Relaxed structures: Ba2IrO4

The outermost plane of Ba on both faces of a (001) film of Ba2IrO4 was replaced by Sr or Pb. The film has 14 atoms in its cell. They relaxed, at the in-plane lattice that an earlier step gave it.

A (001) film of Ba2IrO4, about 13 Å thick (on the ordered crystal's own axes), relaxed in LDA (VASP):
14
Lattice="3.9618 0 0 0 3.9618 0 0 0 23.6164" pbc="T T F"
O 1.981 1.981 6.518
Ba 0 0 6.632
O 1.981 0 8.495
O 0 1.981 8.495
Ir 1.981 1.981 8.542
Ba 0 0 10.438
O 1.981 1.981 10.594
O 0 0 13.022
Ba 1.981 1.981 13.178
Ir 0 0 15.074
O 1.981 0 15.122
O 0 1.981 15.122
Ba 1.981 1.981 16.984
O 0 0 17.098

A (001) film of Ba2IrO4, about 13 Å thick (on the ordered crystal's own axes), relaxed in revPBE (SIESTA):
14
Lattice="3.9618 0 0 0 3.9618 0 0 0 23.6164" pbc="T T F"
Ba 0 0 6.345
O 1.981 1.981 6.261
O 1.981 0 8.3
O 0 1.981 8.3
Ir 1.981 1.981 8.355
Ba 0 0 10.35
O 1.981 1.981 10.483
O 0 0 13.133
Ba 1.981 1.981 13.266
Ir 0 0 15.262
O 1.981 0 15.316
O 0 1.981 15.316
Ba 1.981 1.981 17.272
O 0 0 17.356

A (001) film of Ba2IrO4, about 13 Å thick (on the ordered crystal's own axes), with Sr for the outermost Ba, relaxed in LDA (VASP):
14
Lattice="3.9618 0 0 0 3.9618 0 0 0 23.5796" pbc="T T F"
O 1.981 1.981 6.515
Sr 0 0 6.746
O 1.981 0 8.427
O 0 1.981 8.427
Ir 1.981 1.981 8.523
Ba 0 0 10.415
O 1.981 1.981 10.588
O 0 0 12.991
Ba 1.981 1.981 13.164
Ir 0 0 15.057
O 1.981 0 15.153
O 0 1.981 15.153
Sr 1.981 1.981 16.833
O 0 0 17.065

A (001) film of Ba2IrO4, about 13 Å thick (on the ordered crystal's own axes), with Sr for the outermost Ba, relaxed in revPBE (SIESTA):
14
Lattice="3.9618 0 0 0 3.9618 0 0 0 23.5796" pbc="T T F"
O 1.981 1.981 6.258
Sr 0 0 6.465
O 1.981 0 8.231
O 0 1.981 8.231
Ir 1.981 1.981 8.335
Ba 0 0 10.331
O 1.981 1.981 10.481
O 0 0 13.099
Ba 1.981 1.981 13.249
Ir 0 0 15.244
O 1.981 0 15.349
O 0 1.981 15.349
Sr 1.981 1.981 17.115
O 0 0 17.322

A (001) film of Ba2IrO4, about 13 Å thick (on the ordered crystal's own axes), with Pb for the outermost Ba, relaxed in LDA (VASP):
14
Lattice="3.9618 0 0 0 3.9618 0 0 0 23.5796" pbc="T T F"
O 1.981 1.981 6.605
Pb 0 0 6.677
O 1.981 0 8.331
O 0 1.981 8.331
Ir 1.981 1.981 8.558
Ba 0 0 10.396
O 1.981 1.981 10.634
O 0 0 12.945
Ba 1.981 1.981 13.184
Ir 0 0 15.022
O 1.981 0 15.248
O 0 1.981 15.248
Pb 1.981 1.981 16.903
O 0 0 16.975

A (001) film of Ba2IrO4, about 13 Å thick (on the ordered crystal's own axes), with Pb for the outermost Ba, relaxed in revPBE (SIESTA):
14
Lattice="3.9618 0 0 0 3.9618 0 0 0 23.5796" pbc="T T F"
O 1.981 1.981 6.344
Pb 0 0 6.358
O 1.981 0 8.154
O 0 1.981 8.154
Ir 1.981 1.981 8.357
Ba 0 0 10.318
O 1.981 1.981 10.511
O 0 0 13.069
Ba 1.981 1.981 13.261
Ir 0 0 15.222
O 1.981 0 15.426
O 0 1.981 15.426
O 0 0 17.236
Pb 1.981 1.981 17.222
